Computed properties of HgIn2PbCl4 (C2/m)

The starting structure is a calculated one from the Alexandria database (agm004771248).

How was it computed?
Our DFT code relaxed the cell in r2SCAN, with our DFT code's soft PAW datasets, plane waves to 500 eV, Gaussian smearing of 0.1 eV. A copy was also relaxed with the hybrid HSE06 (our DFT code) and PBEsol (our DFT code).

Computing times, on virtual CPUs of a shared AMD EPYC server
Method | k-points | One run
r2SCAN (our DFT code) | 10×10×5 | 1.8 min on 2 CPUs
r2SCAN (VASP) | 10×10×5 | not given
PBEsol (our DFT code) | 10×10×5 | 2 min on 1 CPU
r2SCAN+SOC (our DFT code) | 10×10×5 | 2.8 min on 6 CPUs
PBE0+SOC (our DFT code) | 5×5×2 | 2.5 min on 8 CPUs
HSE06 (our DFT code) | 10×10×5 | 57 s on 16 CPUs
HSE06 (VASP) | 6×6×3 | not given
One run is the wall time to compute the 8-atom cell from scratch, at fixed geometry with those k-points, plus any analysis of its bands, orbitals and charges, which differs between methods. Semilocal runs correct the energies, forces and stresses of PBE0+SOC (our DFT code) for a coarse k-mesh, and a single run's time leaves them out.

Spin-orbit coupling is left out of the properties listed below, though the crystal holds Hg and Pb.

What does the calculation predict?
Property | Method and value
Band gap (eV) | r2SCAN gives 1.36, HSE06 gives 1.96, PBEsol gives 0.87
Formation energy (eV/atom) | r2SCAN gives −0.990, HSE06 gives −0.885, PBEsol gives −0.830
Volume per atom (Å³) | r2SCAN gives 30.07, HSE06 gives 32.34, PBEsol gives 28.34
Bulk modulus (GPa) | PBEsol gives 21
Harmonic-mean electron mass (m_e) | r2SCAN gives 0.414, HSE06 gives 0.429, PBEsol gives 0.360
Harmonic-mean hole mass (m_e) | r2SCAN gives 0.66, HSE06 gives 0.74, PBEsol gives 0.53

In r2SCAN the gap is indirect; the valence edge is mainly In s, Hg s and Cl p.

What is known of its stability?
At 0 K, PBEsol finds no imaginary vibration at the zone centre.

Where are the atoms?
data_HgIn2PbCl4
_symmetry_space_group_name_H-M 'C2/m'
_symmetry_Int_Tables_number 12
_cell_length_a 13.211
_cell_length_b 4.378
_cell_length_c 9.033
_cell_angle_alpha 90
_cell_angle_beta 112.92
_cell_angle_gamma 90
loop_
_atom_site_label
_atom_site_fract_x
_atom_site_fract_y
_atom_site_fract_z
Cl1 0.1631 0 0.326
Cl2 0.3734 0 0.0547
In1 0.19 0 0.6942
Hg1 0 0.5 0.5
Pb1 0 0 0

Pb has 6 Cl at 2.89 to 2.91 Å.